Relaxed structures: ScInN2

Films of ScInN2 with (11-20) faces were cut to different thicknesses. Each has the bulk's composition, and bare surfaces. The in-plane lattice was held at the bulk's, and all atoms relaxed.

The (11-20) surface of ScInN2 (P3m1), 5.3 Å film, relaxed in PBEsol (GPAW):
12
Lattice="5.4445 0 0 0 6.1164 0 0 0 16.5352" pbc="T T F"
Sc 0.031 5.012 6.545
N 3.478 5.101 6.475
N 0.575 3.071 6.574
In 2.641 3.222 6.674
Sc 0.055 1.997 8.268
N 3.394 1.998 8.268
N 0.58 6.046 8.268
In 2.774 6.077 8.268
In 2.641 3.222 9.862
N 0.575 3.071 9.961
Sc 0.031 5.012 9.99
N 3.478 5.101 10.06
